Relaxed structures: TaSi4C5

One point defect at a time was put into TaSi4C5: Si vacancy (site 2 of 4); C-on-Si antisite (site 3 of 4). The perfect cell has 40 atoms. Its lattice was held, and the atoms relaxed.

A neutral Si vacancy (site 2 of 4) in TaSi4C5 (P3m1), 40-atom cell, relaxed in r2SCAN (VASP):
{"group": "P3m1", "cell": {"a": 6.275, "c": 13.076}, "sites": [["C", "1a", 0, 0, 0.258], ["C", "1a", 0, 0, 0.8337], ["C", "1b", "1/3", "2/3", 0.0535], ["C", "1b", "1/3", "2/3", 0.4494], ["C", "1c", "2/3", "1/3", 0.6424], ["C", "3d", 0.1669, 0.3337, 0.6429], ["C", "3d", 0.3296, 0.1648, 0.0669], ["C", "3d", 0.3321, 0.166, 0.4518], ["C", "3d", 0.5004, 0.0008, 0.8339], ["C", "3d", 0.517, 0.0341, 0.2612], ["Si", "1a", 0, 0, 0.4054], ["Si", "1b", "1/3", "2/3", 0.5956], ["Si", "1c", "2/3", "1/3", 0.7877], ["Si", "3d", 0.1671, 0.3342, 0.7883], ["Si", "3d", 0.3311, 0.1656, 0.2122], ["Si", "3d", 0.3328, 0.1664, 0.5962], ["Si", "3d", 0.5004, 0.0009, 0.4032], ["Ta", "1a", 0, 0, 0.9979], ["Ta", "3d", 0.0004, 0.5002, 0.9982]]}

A neutral Si vacancy (site 2 of 4) in TaSi4C5 (P3m1), 40-atom cell, relaxed in PBEsol (VASP):
{"group": "P3m1", "cell": {"a": 6.269, "c": 13.06}, "sites": [["C", "1a", 0, 0, 0.2578], ["C", "1a", 0, 0, 0.8337], ["C", "1b", "1/3", "2/3", 0.0555], ["C", "1b", "1/3", "2/3", 0.4495], ["C", "1c", "2/3", "1/3", 0.6427], ["C", "3d", 0.1669, 0.3338, 0.6429], ["C", "3d", 0.3294, 0.1647, 0.0664], ["C", "3d", 0.3322, 0.1661, 0.4516], ["C", "3d", 0.5002, 0.0004, 0.8346], ["C", "3d", 0.5159, 0.0319, 0.2605], ["Si", "1a", 0, 0, 0.4053], ["Si", "1b", "1/3", "2/3", 0.5958], ["Si", "1c", "2/3", "1/3", 0.7883], ["Si", "3d", 0.1672, 0.3343, 0.7887], ["Si", "3d", 0.3308, 0.1654, 0.2118], ["Si", "3d", 0.3328, 0.1664, 0.5965], ["Si", "3d", 0.5004, 0.0007, 0.4031], ["Ta", "1a", 0, 0, 0.997], ["Ta", "3d", 0.0008, 0.5004, 0.9981]]}

A neutral C-on-Si antisite (site 3 of 4) in TaSi4C5 (P3m1), 40-atom cell, relaxed in r2SCAN (VASP):
{"group": "P3m1", "cell": {"a": 6.275, "c": 13.076}, "sites": [["C", "1a", 0, 0, 0.6545], ["C", "1a", 0, 0, 0.7795], ["C", "1b", "1/3", "2/3", 0.2557], ["C", "1b", "1/3", "2/3", 0.8356], ["C", "1c", "2/3", "1/3", 0.0733], ["C", "1c", "2/3", "1/3", 0.4515], ["C", "3d", 0.0004, 0.5002, 0.6436], ["C", "3d", 0.1603, 0.3206, 0.0642], ["C", "3d", 0.1658, 0.3317, 0.4531], ["C", "3d", 0.2962, 0.1481, 0.8262], ["C", "3d", 0.3319, 0.166, 0.2588], ["Si", "1b", "1/3", "2/3", 0.4061], ["Si", "1c", "2/3", "1/3", 0.2144], ["Si", "1c", "2/3", "1/3", 0.598], ["Si", "3d", 0.0025, 0.5013, 0.7905], ["Si", "3d", 0.1651, 0.3302, 0.2099], ["Si", "3d", 0.1661, 0.3322, 0.6005], ["Si", "3d", 0.3323, 0.1661, 0.4057], ["Ta", "1b", "1/3", "2/3", 0.0011], ["Ta", "3d", 0.3493, 0.1746, 0.991]]}

A neutral C-on-Si antisite (site 3 of 4) in TaSi4C5 (P3m1), 40-atom cell, relaxed in PBEsol (VASP):
{"group": "P3m1", "cell": {"a": 6.269, "c": 13.06}, "sites": [["C", "1a", 0, 0, 0.6555], ["C", "1a", 0, 0, 0.7793], ["C", "1b", "1/3", "2/3", 0.2556], ["C", "1b", "1/3", "2/3", 0.8369], ["C", "1c", "2/3", "1/3", 0.0709], ["C", "1c", "2/3", "1/3", 0.4516], ["C", "3d", 0.0002, 0.5001, 0.6442], ["C", "3d", 0.1598, 0.3196, 0.0639], ["C", "3d", 0.1658, 0.3317, 0.4532], ["C", "3d", 0.2904, 0.1452, 0.8256], ["C", "3d", 0.3323, 0.1661, 0.2585], ["Si", "1b", "1/3", "2/3", 0.4062], ["Si", "1c", "2/3", "1/3", 0.2134], ["Si", "1c", "2/3", "1/3", 0.5985], ["Si", "3d", 0.0026, 0.5013, 0.7916], ["Si", "3d", 0.165, 0.33, 0.2098], ["Si", "3d", 0.1659, 0.3317, 0.601], ["Si", "3d", 0.3326, 0.1663, 0.4057], ["Ta", "1b", "1/3", "2/3", 0.0027], ["Ta", "3d", 0.3472, 0.1736, 0.9895]]}
